Relaxed structures: Na2Zn2CSe

A uniaxial stress strained Na2Zn2CSe along [001]. Positive strain is tensile. Indices refer to the conventional cell of the ordered crystal (P4mm). The atoms and the rest of the lattice relaxed, so that the only stress is the imposed one.

Na2Zn2CSe (P4mm), unstable to distortion according to a learned potential, relaxed in PBEsol (GPAW) (doubtful):
{"group": "P4mm", "cell": {"a": 3.831, "c": 7.048}, "sites": [["C", "1a", 0, 0, 0.1558], ["Na", "1a", 0, 0, 0.6468], ["Na", "1b", 0.5, 0.5, 0.3536], ["Se", "1b", 0.5, 0.5, 0.758], ["Zn", "2c", 0, 0.5, 0.0429]]}

Na2Zn2CSe (P4mm), -2.4% uniaxial strain along [001], relaxed in PBEsol (GPAW) (doubtful):
{"group": "P4mm", "cell": {"a": 3.833, "c": 6.88}, "sites": [["C", "1a", 0, 0, 0.1648], ["Na", "1a", 0, 0, 0.6312], ["Na", "1b", 0.5, 0.5, 0.3539], ["Se", "1b", 0.5, 0.5, 0.7597], ["Zn", "2c", 0, 0.5, 0.0452]]}

Na2Zn2CSe (P4mm), -1.2% uniaxial strain along [001], relaxed in PBEsol (GPAW) (doubtful):
{"group": "P4mm", "cell": {"a": 3.831, "c": 6.964}, "sites": [["C", "1a", 0, 0, 0.1604], ["Na", "1a", 0, 0, 0.6388], ["Na", "1b", 0.5, 0.5, 0.3538], ["Se", "1b", 0.5, 0.5, 0.7589], ["Zn", "2c", 0, 0.5, 0.0441]]}

Na2Zn2CSe (P4mm), +1.2% uniaxial strain along [001], relaxed in PBEsol (GPAW) (doubtful):
{"group": "P4mm", "cell": {"a": 3.83, "c": 7.133}, "sites": [["C", "1a", 0, 0, 0.1517], ["Na", "1a", 0, 0, 0.6539], ["Na", "1b", 0.5, 0.5, 0.3533], ["Se", "1b", 0.5, 0.5, 0.7573], ["Zn", "2c", 0, 0.5, 0.0419]]}

Na2Zn2CSe (P4mm), +2.4% uniaxial strain along [001], relaxed in PBEsol (GPAW) (doubtful):
{"group": "P4mm", "cell": {"a": 3.831, "c": 7.218}, "sites": [["C", "1a", 0, 0, 0.147], ["Na", "1a", 0, 0, 0.6618], ["Na", "1b", 0.5, 0.5, 0.3532], ["Se", "1b", 0.5, 0.5, 0.7566], ["Zn", "2c", 0, 0.5, 0.0406]]}

Na2Zn2CSe (P4mm), +2.4% uniaxial strain along [001], other dimensions held, relaxed in PBEsol (GPAW) (doubtful):
{"group": "P4mm", "cell": {"a": 3.83, "c": 7.218}, "sites": [["C", "1a", 0, 0, 0.1472], ["Na", "1a", 0, 0, 0.6617], ["Na", "1b", 0.5, 0.5, 0.3532], ["Se", "1b", 0.5, 0.5, 0.7567], ["Zn", "2c", 0, 0.5, 0.0407]]}
